Relaxed structures: Sn2SSe

A uniaxial stress strained a sheet of Sn2SSe in its plane, at right angles to a shortest lattice vector. Positive strain is tensile. The atoms and the rest of the lattice relaxed, so that the only stress is the imposed one.

A sheet of Sn2SSe, relaxed in PBE (GPAW):
8
Lattice="0 4.1373 0 -4.4683 0 0 0 0 21.5605" pbc="T T F"
Sn -2.622 1.034 6.538
Se -0.087 3.103 6.699
S -2.296 1.034 9.13
Sn -0.566 3.103 9.427
Sn -3.903 1.034 12.134
S -2.172 3.103 12.43
Se -4.382 1.034 14.861
Sn -1.846 3.103 15.023

A sheet of Sn2SSe, +0.8% uniaxial strain in its plane, at right angles to a shortest lattice vector, relaxed in PBE (GPAW):
8
Lattice="0 4.1243 0 -4.5047 0 0 0 0 21.5605" pbc="T T F"
Sn -2.659 1.031 6.543
Se -0.084 3.093 6.709
S -2.312 1.031 9.134
Sn -0.582 3.093 9.435
Sn -3.922 1.031 12.125
S -2.193 3.093 12.427
Se -4.421 1.031 14.851
Sn -1.846 3.093 15.017

A sheet of Sn2SSe, +1.6% uniaxial strain in its plane, at right angles to a shortest lattice vector, relaxed in PBE (GPAW):
8
Lattice="0 4.1119 0 -4.5405 0 0 0 0 21.5605" pbc="T T F"
Sn -2.695 1.028 6.548
Se -0.08 3.084 6.718
S -2.327 1.028 9.137
Sn -0.597 3.084 9.443
Sn -3.943 1.028 12.117
S -2.213 3.084 12.423
Se -4.46 1.028 14.842
Sn -1.846 3.084 15.013

A sheet of Sn2SSe, +3.2% uniaxial strain in its plane, at right angles to a shortest lattice vector, relaxed in PBE (GPAW):
8
Lattice="0 4.0881 0 -4.612 0 0 0 0 21.5605" pbc="T T F"
Sn -2.767 1.022 6.558
Se -0.076 3.066 6.737
S -2.36 1.022 9.144
Sn -0.631 3.066 9.459
Sn -3.981 1.022 12.102
S -2.252 3.066 12.417
Se -4.536 1.022 14.823
Sn -1.845 3.066 15.003

A sheet of Sn2SSe, +3.2% uniaxial strain in its plane, at right angles to a shortest lattice vector, other dimensions held, relaxed in PBE (GPAW):
8
Lattice="0 4.1373 0 -4.612 0 0 0 0 21.5605" pbc="T T F"
Sn -2.769 1.034 6.574
Se -0.065 3.103 6.749
S -2.347 1.034 9.154
Sn -0.632 3.103 9.465
Sn -3.98 1.034 12.095
S -2.265 3.103 12.407
Se -4.547 1.034 14.812
Sn -1.843 3.103 14.986
